Relaxed structures: Si5C

The amount of B in Si5C was varied, by putting it in place of one C atom in cells of 54 and 30 atoms. In each cell the atoms and the lattice relaxed.

B substituting for C in Si5C (Imm2), 11.1% B, relaxed in PBEsol (VASP):
{"group": "Imm2", "cell": {"a": 10.549, "b": 10.833, "c": 15.404}, "sites": [["B", "2b", 0, 0.5, 0.0807], ["C", "2b", 0, 0.5, 0.4172], ["C", "2b", 0, 0.5, 0.7511], ["C", "4c", 0.1626, 0, 0.5842], ["C", "4c", 0.1667, 0, 0.9173], ["C", "4c", 0.1668, 0, 0.2501], ["Si", "2a", 0, 0, 0.1847], ["Si", "2a", 0, 0, 0.5191], ["Si", "2a", 0, 0, 0.8521], ["Si", "4c", 0.1663, 0.5, 0.6854], ["Si", "4c", 0.1668, 0.5, 0.3517], ["Si", "4c", 0.1728, 0.5, 0.0183], ["Si", "4d", 0, 0.1629, 0.086], ["Si", "4d", 0, 0.1632, 0.4178], ["Si", "4d", 0, 0.1651, 0.7527], ["Si", "4d", 0, 0.354, 0.1557], ["Si", "4d", 0, 0.3557, 0.4883], ["Si", "4d", 0, 0.3569, 0.8238], ["Si", "8e", 0.1658, 0.3353, 0.2519], ["Si", "8e", 0.1662, 0.1445, 0.9885], ["Si", "8e", 0.1665, 0.1437, 0.6557], ["Si", "8e", 0.1667, 0.336, 0.5851], ["Si", "8e", 0.1671, 0.1446, 0.3209], ["Si", "8e", 0.1695, 0.3375, 0.9185]]}

B substituting for C in Si5C (Imm2), 20% B, relaxed in PBEsol (VASP):
30
Lattice="-5.2417 -5.429 -2.5842 5.2417 -5.429 2.5842 -6.989 0 5.1689" pbc="T T T"
Si -1.763 -9.278 -0.207
Si -1.763 -1.58 -0.207
Si -8.76 -5.429 0.303
Si -5.321 -5.429 0.28
Si -1.675 -5.429 0.273
Si -3.495 -9.097 1.344
Si -0.045 -9.086 1.328
C -7.033 -5.429 1.311
B -3.497 -5.429 1.267
C 0.06 -5.429 1.292
Si -3.495 -1.761 1.344
Si -0.045 -1.772 1.328
Si -6.963 -6.998 2.395
Si -3.493 -7.03 2.42
Si 0.011 -6.988 2.391
Si -6.963 -3.86 2.395
Si 0.011 -3.87 2.391
Si -3.493 -3.828 2.42
Si -8.714 -7.195 3.889
Si -5.234 -7.231 3.935
Si -1.732 -7.218 3.911
Si -8.714 -3.663 3.889
Si -5.234 -3.627 3.935
Si -1.732 -3.64 3.911
Si -5.265 -9.309 5.011
Si -5.265 -1.549 5.011
Si -5.211 -5.429 5.453
Si -1.748 -5.429 5.452
C -3.484 -5.429 6.468
C -0.025 -5.429 6.478
